Relaxed structures: La2CuS4

In La2CuS4, every La atom was replaced by Sc, Y or Gd. Each began in the structure of La2CuS4, and the atoms and the lattice relaxed within its symmetry.

Y2CuS4 (I4/mmm), held on the lattice of La2CuS4, relaxed in PBEsol (VASP):
{"group": "I4/mmm", "cell": {"a": 4.391, "c": 15.224}, "sites": [["Cu", "2a", 0, 0, 0], ["S", "4c", 0, 0.5, 0], ["S", "4e", 0, 0, 0.1856], ["Y", "4e", 0, 0, 0.3646]]}
